Computed properties of Hf2Ti3NbN6 (P-6m2)

Hf2Ti3NbN6 was derived from Hf2Ta3NbN6 (P-6m2; itself made from HfN by substitution) by replacing Ta by Ti.

Method
r2SCAN: meta-GGA DFT (our DFT code), gave the structure
PBEsol: plane-wave DFT (our DFT code), relaxed for itself

Computing times, on virtual CPUs of a shared Intel Xeon server
Method | k-points | One run
r2SCAN (our DFT code) | 12×12×2 | 2.6 min on 1 CPU
PBEsol (our DFT code) | 12×12×2 | 1.7 min on 1 CPU
r2SCAN+rVV10 (VASP) | 12×12×2 | not given
HSE06 (our DFT code) | 11×11×2 | 88 s on 6 CPUs
One run is the wall time to compute the 12-atom cell from scratch, at fixed geometry with those k-points, plus any analysis of its bands, orbitals and charges, which differs between methods.

The resistivity is only the part that phonons cause in a perfect, ordered crystal, by the Boltzmann equation with harmonic phonons and no thermal expansion. In tests, half of 74 compounds measured 1.1 to 2 times r2SCAN's value, or 1.2 to 2.1 times PBEsol's, in part from their defects. A quarter measured more, carbides often several times as much, and a few about a third less than was computed. Spin-orbit coupling is left out, and can matter with Hf: in tests with Ta, W, Re, Ir and Pt, leaving it out put the resistivity 4 to 36% low. The mean over directions is the inverse of the mean conductivity, and is near a polycrystal's value.

Structure
The crystal is hexagonal (P-6m2). Its primitive cell in extended XYZ format, in Å:
12
Lattice="3.0103 0 0 -1.5052 2.607 0 0 0 15.9137" pbc="T T T"
N 0 0 14.641
N 0 0 1.272
N 0 0 3.808
N 0 0 6.607
N 0 0 9.307
N 0 0 12.105
Nb 1.505 0.869 7.957
Hf 0 1.738 5.157
Hf 0 1.738 10.757
Ti 1.505 0.869 2.529
Ti 0 1.738 0
Ti 1.505 0.869 13.385

Properties
Property | r2SCAN | PBEsol
Formation energy (eV/atom) | −1.716 | −1.713
Volume per atom (Å³) | 10.41 | 10.21
Resistivity from phonons at 300 K (mean over directions), in μΩ cm | 54.1 | 38.1
Bulk modulus (GPa) | n/a | 291

It has no band gap in r2SCAN, and the states at the Fermi level are mainly Ti d and Hf d. It has none in HSE06 either.

Stability
At 0 K, r2SCAN finds no imaginary vibration in a supercell of 600 atoms.